Relaxed structures: Ti2NbZn3

Films of Ti2NbZn3 with (110) faces were cut to different thicknesses. Each has the bulk's composition, and bare surfaces. The in-plane lattice was held at the bulk's, and all atoms relaxed.

Ti2NbZn3 (P4/mmm), relaxed in r2SCAN+D3(BJ):
{"group": "P4/mmm", "cell": {"a": 2.815, "c": 11.419}, "sites": [["Nb", "1a", 0, 0, 0], ["Ti", "2g", 0, 0, 0.3358], ["Zn", "1d", 0.5, 0.5, 0.5], ["Zn", "2h", 0.5, 0.5, 0.1721]]}

The (110) surface of Ti2NbZn3 (P4/mmm), 4.0 Å film, relaxed in r2SCAN:
12
Lattice="11.5012 0 0 0 4.009 0 0 0 14.9842" pbc="T T F"
Zn 1.943 0 6.519
Zn 9.558 0 6.519
Zn 5.751 0 6.639
Nb 0 2.005 6.57
Ti 3.797 2.005 6.564
Ti 7.704 2.005 6.564
Zn 5.751 2.005 8.345
Nb 0 0 8.414
Ti 3.797 0 8.42
Ti 7.704 0 8.42
Zn 1.943 2.005 8.465
Zn 9.558 2.005 8.465

The (110) surface of Ti2NbZn3 (P4/mmm), 4.0 Å film, relaxed in PBEsol:
12
Lattice="11.465 0 0 0 3.9687 0 0 0 14.9842" pbc="T T F"
Zn 1.939 0 6.524
Zn 9.526 0 6.524
Zn 5.732 0 6.616
Nb 0 1.984 6.58
Ti 3.805 1.984 6.573
Ti 7.66 1.984 6.573
Nb 0 0 8.404
Ti 3.805 0 8.411
Ti 7.66 0 8.411
Zn 5.732 1.984 8.368
Zn 1.939 1.984 8.461
Zn 9.526 1.984 8.461

The (110) surface of Ti2NbZn3 (P4/mmm), 4.0 Å film, relaxed in r2SCAN+D3(BJ):
12
Lattice="11.4226 0 0 0 3.9812 0 0 0 14.9842" pbc="T T F"
Zn 1.932 0 6.512
Zn 9.49 0 6.512
Zn 5.711 0 6.629
Nb 0 1.991 6.564
Ti 3.776 1.991 6.557
Ti 7.647 1.991 6.557
Nb 0 0 8.42
Ti 3.776 0 8.427
Ti 7.647 0 8.427
Zn 5.711 1.991 8.355
Zn 1.932 1.991 8.472
Zn 9.49 1.991 8.472

The (110) surface of Ti2NbZn3 (P4/mmm), 6.0 Å film, relaxed in r2SCAN:
18
Lattice="11.5012 0 0 0 4.009 0 0 0 16.9685" pbc="T T F"
Zn 1.951 0 6.474
Zn 9.55 0 6.474
Ti 3.837 2.005 6.528
Ti 7.664 2.005 6.528
Zn 5.751 0 6.591
Nb 0 2.005 6.608
Nb 0 0 8.484
Ti 3.801 0 8.484
Ti 7.7 0 8.484
Zn 1.982 2.005 8.484
Zn 5.751 2.005 8.484
Zn 9.519 2.005 8.484
Zn 5.751 0 10.378
Nb 0 2.005 10.36
Ti 3.837 2.005 10.441
Ti 7.664 2.005 10.441
Zn 1.951 0 10.495
Zn 9.55 0 10.495

The (110) surface of Ti2NbZn3 (P4/mmm), 6.0 Å film, relaxed in PBEsol:
18
Lattice="11.465 0 0 0 3.9687 0 0 0 16.9685" pbc="T T F"
Zn 1.943 0 6.49
Zn 9.522 0 6.49
Zn 5.732 0 6.595
Nb 0 1.984 6.615
Ti 3.825 1.984 6.556
Ti 7.639 1.984 6.556
Nb 0 0 8.484
Ti 3.795 0 8.484
Ti 7.67 0 8.484
Zn 1.972 1.984 8.484
Zn 5.732 1.984 8.484
Zn 9.493 1.984 8.484
Zn 5.732 0 10.373
Nb 0 1.984 10.354
Ti 3.825 1.984 10.412
Ti 7.639 1.984 10.412
Zn 1.943 0 10.479
Zn 9.522 0 10.479

The (110) surface of Ti2NbZn3 (P4/mmm), 6.0 Å film, relaxed in r2SCAN+D3(BJ):
18
Lattice="11.4226 0 0 0 3.9812 0 0 0 16.9685" pbc="T T F"
Zn 1.941 0 6.466
Zn 9.482 0 6.466
Ti 3.813 1.991 6.517
Ti 7.61 1.991 6.517
Zn 5.711 0 6.588
Nb 0 1.991 6.594
Nb 0 0 8.484
Ti 3.776 0 8.484
Ti 7.646 0 8.484
Zn 1.969 1.991 8.484
Zn 5.711 1.991 8.484
Zn 9.454 1.991 8.484
Zn 5.711 0 10.38
Nb 0 1.991 10.374
Zn 1.941 0 10.502
Zn 9.482 0 10.502
Ti 3.813 1.991 10.452
Ti 7.61 1.991 10.452

The (110) surface of Ti2NbZn3 (P4/mmm), 7.9 Å film, relaxed in r2SCAN:
24
Lattice="11.5012 0 0 0 4.009 0 0 0 18.9527" pbc="T T F"
Zn 1.982 0 6.515
Zn 9.52 0 6.515
Ti 3.873 2.005 6.503
Ti 7.628 2.005 6.503
Zn 5.751 0 6.56
Nb 0 2.005 6.562
Nb 0 0 8.45
Ti 3.846 0 8.488
Ti 7.655 0 8.488
Zn 1.974 2.005 8.463
Zn 5.751 2.005 8.461
Zn 9.528 2.005 8.463
Zn 1.974 0 10.489
Zn 5.751 0 10.492
Zn 9.528 0 10.489
Nb 0 2.005 10.502
Ti 3.846 2.005 10.465
Ti 7.655 2.005 10.465
Nb 0 0 12.391
Ti 3.873 0 12.45
Ti 7.628 0 12.45
Zn 1.982 2.005 12.437
Zn 5.751 2.005 12.393
Zn 9.52 2.005 12.437

The (110) surface of Ti2NbZn3 (P4/mmm), 7.9 Å film, relaxed in PBEsol:
24
Lattice="11.465 0 0 0 3.9687 0 0 0 18.9527" pbc="T T F"
Zn 1.971 0 6.535
Zn 9.494 0 6.535
Ti 3.858 1.984 6.534
Ti 7.607 1.984 6.534
Zn 5.732 0 6.588
Nb 0 1.984 6.585
Nb 0 0 8.458
Ti 3.832 0 8.494
Ti 7.633 0 8.494
Zn 1.965 1.984 8.476
Zn 5.732 1.984 8.475
Zn 9.5 1.984 8.476
Zn 1.965 0 10.477
Zn 5.732 0 10.478
Zn 9.5 0 10.477
Nb 0 1.984 10.494
Ti 3.832 1.984 10.459
Ti 7.633 1.984 10.459
Nb 0 0 12.368
Ti 3.858 0 12.419
Ti 7.607 0 12.419
Zn 1.971 1.984 12.418
Zn 5.732 1.984 12.365
Zn 9.494 1.984 12.418

The (110) surface of Ti2NbZn3 (P4/mmm), 7.9 Å film, relaxed in r2SCAN+D3(BJ):
24
Lattice="11.4226 0 0 0 3.9812 0 0 0 18.9527" pbc="T T F"
Zn 1.972 0 6.512
Zn 9.451 0 6.512
Ti 3.848 1.991 6.497
Ti 7.574 1.991 6.497
Zn 5.711 0 6.561
Nb 0 1.991 6.554
Nb 0 0 8.448
Ti 3.82 0 8.489
Ti 7.603 0 8.489
Zn 1.961 1.991 8.465
Zn 5.711 1.991 8.465
Zn 9.461 1.991 8.465
Zn 1.961 0 10.487
Zn 5.711 0 10.488
Zn 9.461 0 10.487
Nb 0 1.991 10.504
Ti 3.82 1.991 10.464
Ti 7.603 1.991 10.464
Nb 0 0 12.399
Zn 1.972 1.991 12.441
Zn 5.711 1.991 12.391
Zn 9.451 1.991 12.441
Ti 3.848 0 12.456
Ti 7.574 0 12.456
